Crystal record: Pt2Ni3Ge4 (P3m1)

This crystal was modelled from Pt2Ni3Sn4 (P3m1) by replacing Sn by Ge.

The DFT code relaxed the cell in r2SCAN, with the DFT code's soft PAW datasets, plane waves to 500 eV, Gaussian smearing of 0.1 eV. A copy was also relaxed with the hybrid HSE06 and PBEsol.

Computing times, on virtual CPUs of a shared AMD EPYC server
Method | k-points | One run
r2SCAN | 10×10×3 | 92 s on 1 CPU
PBEsol | 10×10×3 | 59 s on 1 CPU
r2SCAN+rVV10 | 10×10×3 | 58 s on 1 CPU
HSE06 | 10×10×3 | 74 s on 8 CPUs
One run is the wall time to compute the 9-atom cell from scratch, at fixed geometry with those k-points, plus any analysis of its bands, orbitals and charges, which differs between methods.

The properties listed below are for a state with no moment on Ni. HSE06 tends to make a metal's bands too wide and its moments too large, so a GGA is often nearer to measurement. The density of states is a broadened average over interpolated bands, and can be 20% or more from the value at the Fermi level itself.

data_Pt2Ni3Ge4
_symmetry_space_group_name_H-M 'P3m1'
_symmetry_Int_Tables_number 156
_cell_length_a 3.851
_cell_length_b 3.851
_cell_length_c 10.3
_cell_angle_alpha 90
_cell_angle_beta 90
_cell_angle_gamma 120
loop_
_atom_site_label
_atom_site_fract_x
_atom_site_fract_y
_atom_site_fract_z
Ni1 0 0 0.0036
Ni2 0 0 0.4959
Ni3 0.3333 0.6667 0.6132
Ge1 0.3333 0.6667 0.3756
Ge2 0.3333 0.6667 0.887
Ge3 0.6667 0.3333 0.1134
Ge4 0.6667 0.3333 0.6053
Pt1 0 0 0.2478
Pt2 0 0 0.7601

Property | Method and value
Formation energy (eV/atom) | r2SCAN gives −0.301, HSE06 gives −0.376, PBEsol gives −0.366
Volume per atom (Å³) | r2SCAN gives 14.70, HSE06 gives 14.60, PBEsol gives 14.55
Bulk modulus (GPa) | r2SCAN gives 162, PBEsol gives 167
Density of states at E_F (states/eV per atom) | r2SCAN gives 0.45, HSE06 gives 0.35, PBEsol gives 0.47
Shear modulus (GPa) | r2SCAN gives 50, PBEsol gives 52
Debye temperature from elasticity (K) | r2SCAN gives 296, PBEsol gives 300

It has no band gap in r2SCAN, and the states at the Fermi level are mainly Ni d and Ge p. It has none in HSE06 either.

At 0 K, PBEsol finds no imaginary vibration at the zone centre.